Relaxed structures: SrWO4

The amount of N in SrWO4 was varied, by putting it in place of one O atom in cells of 24 and 12 atoms. In each cell the atoms and the lattice relaxed.

N substituting for O in SrWO4 (I41/a), 6.25% N, spin-polarized, relaxed in r2SCAN (VASP):
24
Lattice="-2.7298 -2.7479 -6.0069 2.72 2.7044 -5.9826 5.4593 -5.4618 -0.0154" pbc="T T T"
O 4 -3.539 -10.992
O 1.427 -2.001 -11.006
W 2.747 -5.495 -8.997
Sr 0.006 -2.773 -8.971
O 3.533 -4.227 -7.986
O 1.955 -1.327 -8.043
O 0.783 -4.21 -6.994
O 6.248 -4.221 -7.005
O -0.832 -1.347 -7
O 4.69 -1.324 -6.982
W 5.366 -5.469 -6.059
Sr 8.169 -2.763 -5.989
Sr 2.734 -2.745 -6.013
W 5.444 -0.034 -5.983
O 4.099 -4.683 -5.043
N 1.229 -0.778 -4.989
O 1.305 -3.489 -4.002
O 6.765 -3.507 -3.981
O 4.205 -1.965 -3.984
O -1.24 -1.932 -4.024
Sr 2.74 -5.452 -3.027
W 0.017 -2.728 -3.009
O 4.684 -4.038 -2.025
O 0.78 -1.478 -1.972

N substituting for O in SrWO4 (I41/a), 6.25% N, spin-polarized, relaxed in PBEsol (VASP):
24
Lattice="-2.7154 -2.7412 -5.9545 2.7058 2.6723 -5.9188 5.4386 -5.4308 -0.027" pbc="T T T"
O 3.988 -3.558 -10.878
O 1.421 -1.997 -10.896
W 2.741 -5.478 -8.921
Sr 0.003 -2.771 -8.896
O 1.941 -1.328 -7.969
O 3.533 -4.214 -7.907
O 0.798 -4.196 -6.947
O 6.245 -4.225 -6.95
O -0.844 -1.358 -6.95
O 4.659 -1.338 -6.926
W 5.34 -5.462 -5.998
Sr 2.719 -2.734 -5.96
Sr 8.13 -2.767 -5.941
W 5.419 -0.052 -5.923
O 4.08 -4.647 -4.988
N 1.191 -0.821 -4.907
O 1.313 -3.497 -3.983
O 6.738 -3.513 -3.958
O -1.229 -1.904 -4.017
O 4.189 -1.944 -3.964
Sr 2.735 -5.429 -3.003
W 0.031 -2.707 -3.001
O 4.647 -4.019 -2
O 0.797 -1.47 -1.947

N substituting for O in SrWO4 (I41/a), 12.5% N, spin-polarized, relaxed in r2SCAN (VASP):
12
Lattice="-0.0103 5.4752 0.0473 -5.461 0.0104 -0.0153 -2.7189 2.7949 6.0286" pbc="T T T"
N -1.498 1.993 1.031
O -4.106 3.537 0.985
O -3.919 6.322 2.026
O -1.388 4.765 2.081
Sr -5.438 2.782 3.035
W -2.685 5.516 3.061
O -3.501 4.211 3.981
O -1.922 6.764 4.112
O -6.279 4.2 5.03
O -4.66 6.781 5.067
W -5.553 5.537 6.006
Sr -2.735 8.268 6.074

N substituting for O in SrWO4 (I41/a), 12.5% N, spin-polarized, relaxed in PBEsol (VASP):
12
Lattice="-0.0223 5.4325 0.0751 -5.4391 0.0223 -0.0183 -2.7106 2.8101 5.9748" pbc="T T T"
O -4.104 3.542 1.002
N -1.53 1.944 1.076
O -3.9 6.323 1.99
O -1.375 4.714 2.076
Sr -5.422 2.787 3.016
W -2.665 5.511 3.035
O -3.507 4.224 3.956
O -1.911 6.746 4.107
O -6.275 4.203 4.976
O -4.632 6.754 5.044
Sr -2.727 2.813 5.967
W -5.547 5.521 5.985
